Relaxed structures: Ti2Mo2CN

One point defect at a time was put into Ti2Mo2CN: Ti vacancy; Mo vacancy; Mo interstitial. The perfect cell has 30 atoms. Its lattice was held, and the atoms relaxed.

Ti2Mo2CN (I-4m2), relaxed in PBE:
{"group": "I-4m2", "cell": {"a": 4.237, "c": 8.528}, "sites": [["C", "2c", 0, 0.5, 0.25], ["Mo", "4f", 0, 0.5, 0.0148], ["N", "2b", 0, 0, 0.5], ["Ti", "4e", 0, 0, 0.2592]]}

A neutral Ti vacancy in Ti2Mo2CN (I-4m2), 30-atom cell, relaxed in PBE:
29
Lattice="2.1186 6.3558 4.2639 -6.3558 2.1186 4.2639 -2.1186 -6.3558 4.2639" pbc="T T T"
C -2.021 0.006 2.136
Mo -2.117 -4.14 4.095
Mo -2.102 0.008 4.106
N -4.249 0.004 4.266
N 0 0 4.314
N 0.017 4.226 4.265
Mo -4.237 -2.119 4.402
Mo -4.247 2.119 4.417
Mo -0.016 2.053 4.393
Ti -4.185 -4.258 6.314
Ti -4.289 0.02 6.314
Ti -4.297 4.206 6.306
Ti 0.06 4.269 6.306
C -4.237 -2.119 6.401
Ti 0 0 6.357
C -4.335 2.112 6.4
C -0.011 2.128 6.375
Ti -6.358 -2.124 6.489
Ti -2.117 -2.113 6.489
Ti -2.133 2.127 6.474
Ti -2.104 6.348 6.474
Mo -4.237 -2.119 8.409
Mo -4.253 2.111 8.37
Mo -4.238 6.258 8.359
N -6.372 -2.107 8.529
N -2.107 2.115 8.53
Mo -2.109 0 8.681
Mo -6.339 0.065 8.657
C -6.345 -0.009 10.639

A neutral Mo vacancy in Ti2Mo2CN (I-4m2), 30-atom cell, relaxed in PBE:
29
Lattice="2.1186 6.3558 4.2639 -6.3558 2.1186 4.2639 -2.1186 -6.3558 4.2639" pbc="T T T"
C -2.11 -0.003 2.142
Ti -0.001 0.02 2.258
Mo -2.109 -0.09 4.142
Mo -2.119 -4.237 4.207
N 0.004 4.262 4.246
N -4.237 0 4.276
Mo -4.244 -2.112 4.401
Mo -4.231 2.112 4.401
Ti -4.304 -4.234 6.273
Ti -4.237 0 6.318
Ti 0.005 0.049 6.272
Ti -4.17 4.234 6.273
Ti -0.005 4.189 6.272
C -4.238 -2.132 6.4
C -4.236 2.132 6.4
C 0 2.119 6.355
Ti -6.423 -2.1 6.468
Ti -2.117 -2.139 6.522
Ti -2.052 2.1 6.468
Ti -2.119 6.356 6.504
Mo -4.218 -2.049 8.389
Mo -4.256 2.049 8.389
Mo -4.246 6.446 8.405
N -6.339 -2.133 8.521
N -6.36 2.094 8.51
N -2.136 2.133 8.521
Mo -6.324 -0.037 8.676
Mo -2.151 0.037 8.676
C -6.364 0.003 10.67

A neutral Mo interstitial in Ti2Mo2CN (I-4m2), 30-atom cell, relaxed in PBE:
31
Lattice="2.1186 6.3558 4.2639 -6.3558 2.1186 4.2639 -2.1186 -6.3558 4.2639" pbc="T T T"
C -2.1 -0.054 2.226
Mo -2.011 -4.254 4.233
Mo -2.122 0.063 4.218
Ti -2.124 3.063 4.226
N -4.289 -0.058 4.257
Mo -4.227 -2.207 4.414
N -0.166 4.126 4.367
Mo 0.206 1.996 4.504
Mo -4.466 2.055 4.478
Ti -4.186 -4.324 6.238
Ti -4.267 -0.023 6.206
Ti -0.043 -0.06 6.4
Ti -4.02 4.157 6.387
Ti -0.215 4.161 6.388
C -4.252 2.041 6.479
C 0.059 2.051 6.5
Ti -6.296 -2.197 6.57
C -4.239 -2.214 6.559
Ti -2.181 -2.204 6.59
Mo -2.099 1.789 6.561
Ti -6.351 2.05 6.597
Ti -2.143 6.517 6.584
Mo -4.236 -0.987 8.397
Mo -4.238 1.977 8.485
Mo -4.325 6.261 8.49
N -6.18 -2.187 8.625
N -6.363 2.042 8.631
N -2.057 2.038 8.567
Mo -1.891 -0.083 8.753
Mo -6.58 -0.042 8.783
C -6.413 -0.07 10.77
